Computed properties of Sc8TeSe3 (Amm2)

This crystal was built from Sc2Te (I4/mmm) by replacing 75% of the Te by Se in an ordered pattern.

Method
The geometry is from r2SCAN (our DFT code, 500 eV cutoff) under symmetry constraints. Values from the hybrid HSE06 (our DFT code), PBEsol (our DFT code) and the machine-learned potential PET-OMat-S follow a separate relaxation.

Computing times, on virtual CPUs of a shared AMD EPYC server
Method | k-points | One run
r2SCAN (our DFT code) | 6×6×6 | 2.4 min on 1 CPU
r2SCAN (VASP) | 6×6×6 | not given
PBEsol (our DFT code) | 6×6×6 | 86 s on 1 CPU
rMS-RPBEl (VASP) | 6×6×6 | not given
r2SCAN+SOC (our DFT code) | 6×6×6 | 2 min on 4 CPUs
HSE06 (our DFT code) | 6×6×6 | 92 s on 12 CPUs
PET-OMat-S | n/a | under 1 s on 1 CPU
One run is the wall time to compute the 12-atom cell from scratch, at fixed geometry with those k-points, plus any analysis of its bands, orbitals and charges, which differs between methods.

HSE06 tends to make a metal's bands too wide and its moments too large, so a GGA is often nearer to measurement. The density of states is a broadened average over interpolated bands, and can be 20% or more from the value at the Fermi level itself.

Properties
Formation energy (eV/atom): r2SCAN gives −1.020, HSE06 gives −0.964, PBEsol gives −0.989, PET-OMat-S gives −0.894
Volume per atom (Å³): r2SCAN gives 20.26, HSE06 gives 20.17, PBEsol gives 19.59, PET-OMat-S gives 20.52
Bulk modulus (GPa): PET-OMat-S gives 74
Density of states within 0.4 eV of E_F (states/eV per atom): r2SCAN gives 0.76, HSE06 gives 0.61, PBEsol gives 0.84

It has no band gap in r2SCAN, and the states at the Fermi level are mainly Sc d. It has none in HSE06 either.

Stability
At 0 K, PET-OMat-S finds no imaginary vibration in a supercell of 48 atoms. Its r2SCAN energy of mixing from Sc2Te and Sc2Se in the I4/mmm structure is +16 meV/atom.

Structure
data_Sc8TeSe3
_symmetry_space_group_name_H-M 'Amm2'
_symmetry_Int_Tables_number 38
_cell_length_a 5.584
_cell_length_b 5.584
_cell_length_c 15.595
_cell_angle_alpha 90
_cell_angle_beta 90
_cell_angle_gamma 90
loop_
_atom_site_label
_atom_site_fract_x
_atom_site_fract_y
_atom_site_fract_z
Sc1 0.2522 0.252 0.4972
Sc2 0 0 0.185
Sc3 0.5 0 0.6847
Sc4 0.5 0 0.3186
Sc5 0 0 0.8227
Se1 0 0 0.3634
Se2 0.5 0 0.8629
Se3 0.5 0 0.136
Te1 0 0 0.6378